Relaxed structures: SrSiO3

Biaxial strain was applied to SrSiO3 in the (001) plane. Positive strain is tensile. The atoms and the rest of the lattice relaxed, so that the only stress is the imposed one.

SrSiO3 (Pm-3m), relaxed in HSE06 (VASP):
{"group": "Pm-3m", "cell": {"a": 3.653}, "sites": [["O", "3c", 0, 0.5, 0.5], ["Si", "1b", 0.5, 0.5, 0.5], ["Sr", "1a", 0, 0, 0]]}

SrSiO3 (Pm-3m), relaxed in LDA (GPAW):
{"group": "Pm-3m", "cell": {"a": 3.632}, "sites": [["O", "3c", 0, 0.5, 0.5], ["Si", "1b", 0.5, 0.5, 0.5], ["Sr", "1a", 0, 0, 0]]}

SrSiO3 (Pm-3m), relaxed in rSCAN (GPAW):
{"group": "Pm-3m", "cell": {"a": 3.664}, "sites": [["O", "3c", 0, 0.5, 0.5], ["Si", "1b", 0.5, 0.5, 0.5], ["Sr", "1a", 0, 0, 0]]}

SrSiO3 (Pm-3m), relaxed in r2SCAN0 (VASP):
{"group": "Pm-3m", "cell": {"a": 3.638}, "sites": [["O", "3c", 0, 0.5, 0.5], ["Si", "1b", 0.5, 0.5, 0.5], ["Sr", "1a", 0, 0, 0]]}

SrSiO3 (Pm-3m), -0.5% biaxial strain in the (001) plane, relaxed in HSE06 (VASP):
{"group": "P4/mmm", "cell": {"a": 3.634, "c": 3.67}, "sites": [["O", "1c", 0.5, 0.5, 0], ["O", "2e", 0, 0.5, 0.5], ["Si", "1d", 0.5, 0.5, 0.5], ["Sr", "1a", 0, 0, 0]]}

SrSiO3 (Pm-3m), -0.5% biaxial strain in the (001) plane, relaxed in PBEsol (VASP):
{"group": "P4/mmm", "cell": {"a": 3.64, "c": 3.675}, "sites": [["O", "1c", 0.5, 0.5, 0], ["O", "2e", 0, 0.5, 0.5], ["Si", "1d", 0.5, 0.5, 0.5], ["Sr", "1a", 0, 0, 0]]}

SrSiO3 (Pm-3m), -0.5% biaxial strain in the (001) plane, relaxed in r2SCAN (VASP):
{"group": "P4/mmm", "cell": {"a": 3.644, "c": 3.68}, "sites": [["O", "1c", 0.5, 0.5, 0], ["O", "2e", 0, 0.5, 0.5], ["Si", "1d", 0.5, 0.5, 0.5], ["Sr", "1a", 0, 0, 0]]}

SrSiO3 (Pm-3m), -0.5% biaxial strain in the (001) plane, relaxed in LDA (GPAW):
{"group": "P4/mmm", "cell": {"a": 3.614, "c": 3.648}, "sites": [["O", "1c", 0.5, 0.5, 0], ["O", "2e", 0, 0.5, 0.5], ["Si", "1d", 0.5, 0.5, 0.5], ["Sr", "1a", 0, 0, 0]]}

SrSiO3 (Pm-3m), -0.5% biaxial strain in the (001) plane, relaxed in rSCAN (GPAW):
{"group": "P4/mmm", "cell": {"a": 3.645, "c": 3.681}, "sites": [["O", "1c", 0.5, 0.5, 0], ["O", "2e", 0, 0.5, 0.5], ["Si", "1d", 0.5, 0.5, 0.5], ["Sr", "1a", 0, 0, 0]]}

SrSiO3 (Pm-3m), -0.5% biaxial strain in the (001) plane, relaxed in r2SCAN0 (VASP):
{"group": "P4/mmm", "cell": {"a": 3.619, "c": 3.655}, "sites": [["O", "1c", 0.5, 0.5, 0], ["O", "2e", 0, 0.5, 0.5], ["Si", "1d", 0.5, 0.5, 0.5], ["Sr", "1a", 0, 0, 0]]}

SrSiO3 (Pm-3m), -1% biaxial strain in the (001) plane, relaxed in HSE06 (VASP):
{"group": "P4/mmm", "cell": {"a": 3.616, "c": 3.688}, "sites": [["O", "1c", 0.5, 0.5, 0], ["O", "2e", 0, 0.5, 0.5], ["Si", "1d", 0.5, 0.5, 0.5], ["Sr", "1a", 0, 0, 0]]}

SrSiO3 (Pm-3m), -1% biaxial strain in the (001) plane, relaxed in PBEsol (VASP):
{"group": "P4/mmm", "cell": {"a": 3.621, "c": 3.692}, "sites": [["O", "1c", 0.5, 0.5, 0], ["O", "2e", 0, 0.5, 0.5], ["Si", "1d", 0.5, 0.5, 0.5], ["Sr", "1a", 0, 0, 0]]}

SrSiO3 (Pm-3m), -1% biaxial strain in the (001) plane, relaxed in r2SCAN (VASP):
{"group": "P4/mmm", "cell": {"a": 3.626, "c": 3.698}, "sites": [["O", "1c", 0.5, 0.5, 0], ["O", "2e", 0, 0.5, 0.5], ["Si", "1d", 0.5, 0.5, 0.5], ["Sr", "1a", 0, 0, 0]]}

SrSiO3 (Pm-3m), -1% biaxial strain in the (001) plane, relaxed in LDA (GPAW):
{"group": "P4/mmm", "cell": {"a": 3.596, "c": 3.665}, "sites": [["O", "1c", 0.5, 0.5, 0], ["O", "2e", 0, 0.5, 0.5], ["Si", "1d", 0.5, 0.5, 0.5], ["Sr", "1a", 0, 0, 0]]}

SrSiO3 (Pm-3m), -1% biaxial strain in the (001) plane, relaxed in rSCAN (GPAW):
{"group": "P4/mmm", "cell": {"a": 3.627, "c": 3.699}, "sites": [["O", "1c", 0.5, 0.5, 0], ["O", "2e", 0, 0.5, 0.5], ["Si", "1d", 0.5, 0.5, 0.5], ["Sr", "1a", 0, 0, 0]]}

SrSiO3 (Pm-3m), -1% biaxial strain in the (001) plane, relaxed in r2SCAN0 (VASP):
{"group": "P4/mmm", "cell": {"a": 3.601, "c": 3.672}, "sites": [["O", "1c", 0.5, 0.5, 0], ["O", "2e", 0, 0.5, 0.5], ["Si", "1d", 0.5, 0.5, 0.5], ["Sr", "1a", 0, 0, 0]]}

SrSiO3 (Pm-3m), -1.5% biaxial strain in the (001) plane, relaxed in HSE06 (VASP):
{"group": "P4/mmm", "cell": {"a": 3.598, "c": 3.707}, "sites": [["O", "1c", 0.5, 0.5, 0], ["O", "2e", 0, 0.5, 0.5], ["Si", "1d", 0.5, 0.5, 0.5], ["Sr", "1a", 0, 0, 0]]}

SrSiO3 (Pm-3m), -1.5% biaxial strain in the (001) plane, relaxed in PBEsol (VASP):
{"group": "P4/mmm", "cell": {"a": 3.603, "c": 3.71}, "sites": [["O", "1c", 0.5, 0.5, 0], ["O", "2e", 0, 0.5, 0.5], ["Si", "1d", 0.5, 0.5, 0.5], ["Sr", "1a", 0, 0, 0]]}

SrSiO3 (Pm-3m), -1.5% biaxial strain in the (001) plane, relaxed in r2SCAN (VASP):
{"group": "P4/mmm", "cell": {"a": 3.607, "c": 3.717}, "sites": [["O", "1c", 0.5, 0.5, 0], ["O", "2e", 0, 0.5, 0.5], ["Si", "1d", 0.5, 0.5, 0.5], ["Sr", "1a", 0, 0, 0]]}

SrSiO3 (Pm-3m), -1.5% biaxial strain in the (001) plane, relaxed in LDA (GPAW):
{"group": "P4/mmm", "cell": {"a": 3.577, "c": 3.682}, "sites": [["O", "1c", 0.5, 0.5, 0], ["O", "2e", 0, 0.5, 0.5], ["Si", "1d", 0.5, 0.5, 0.5], ["Sr", "1a", 0, 0, 0]]}

SrSiO3 (Pm-3m), -1.5% biaxial strain in the (001) plane, relaxed in rSCAN (GPAW):
{"group": "P4/mmm", "cell": {"a": 3.609, "c": 3.718}, "sites": [["O", "1c", 0.5, 0.5, 0], ["O", "2e", 0, 0.5, 0.5], ["Si", "1d", 0.5, 0.5, 0.5], ["Sr", "1a", 0, 0, 0]]}

SrSiO3 (Pm-3m), -1.5% biaxial strain in the (001) plane, relaxed in r2SCAN0 (VASP):
{"group": "P4/mmm", "cell": {"a": 3.583, "c": 3.691}, "sites": [["O", "1c", 0.5, 0.5, 0], ["O", "2e", 0, 0.5, 0.5], ["Si", "1d", 0.5, 0.5, 0.5], ["Sr", "1a", 0, 0, 0]]}

SrSiO3 (Pm-3m), -1.5% biaxial strain in the (001) plane, other dimensions held, relaxed in HSE06 (VASP):
{"group": "P4/mmm", "cell": {"a": 3.598, "c": 3.653}, "sites": [["O", "1c", 0.5, 0.5, 0], ["O", "2e", 0, 0.5, 0.5], ["Si", "1d", 0.5, 0.5, 0.5], ["Sr", "1a", 0, 0, 0]]}

SrSiO3 (Pm-3m), -1.5% biaxial strain in the (001) plane, other dimensions held, relaxed in PBEsol (VASP):
{"group": "P4/mmm", "cell": {"a": 3.603, "c": 3.658}, "sites": [["O", "1c", 0.5, 0.5, 0], ["O", "2e", 0, 0.5, 0.5], ["Si", "1d", 0.5, 0.5, 0.5], ["Sr", "1a", 0, 0, 0]]}

SrSiO3 (Pm-3m), -1.5% biaxial strain in the (001) plane, other dimensions held, relaxed in r2SCAN (VASP):
{"group": "P4/mmm", "cell": {"a": 3.607, "c": 3.662}, "sites": [["O", "1c", 0.5, 0.5, 0], ["O", "2e", 0, 0.5, 0.5], ["Si", "1d", 0.5, 0.5, 0.5], ["Sr", "1a", 0, 0, 0]]}

SrSiO3 (Pm-3m), -1.5% biaxial strain in the (001) plane, other dimensions held, relaxed in LDA (GPAW):
{"group": "P4/mmm", "cell": {"a": 3.577, "c": 3.632}, "sites": [["O", "1c", 0.5, 0.5, 0], ["O", "2e", 0, 0.5, 0.5], ["Si", "1d", 0.5, 0.5, 0.5], ["Sr", "1a", 0, 0, 0]]}

SrSiO3 (Pm-3m), -1.5% biaxial strain in the (001) plane, other dimensions held, relaxed in rSCAN (GPAW):
{"group": "P4/mmm", "cell": {"a": 3.609, "c": 3.664}, "sites": [["O", "1c", 0.5, 0.5, 0], ["O", "2e", 0, 0.5, 0.5], ["Si", "1d", 0.5, 0.5, 0.5], ["Sr", "1a", 0, 0, 0]]}

SrSiO3 (Pm-3m), -1.5% biaxial strain in the (001) plane, other dimensions held, relaxed in r2SCAN0 (VASP):
{"group": "P4/mmm", "cell": {"a": 3.583, "c": 3.638}, "sites": [["O", "1c", 0.5, 0.5, 0], ["O", "2e", 0, 0.5, 0.5], ["Si", "1d", 0.5, 0.5, 0.5], ["Sr", "1a", 0, 0, 0]]}
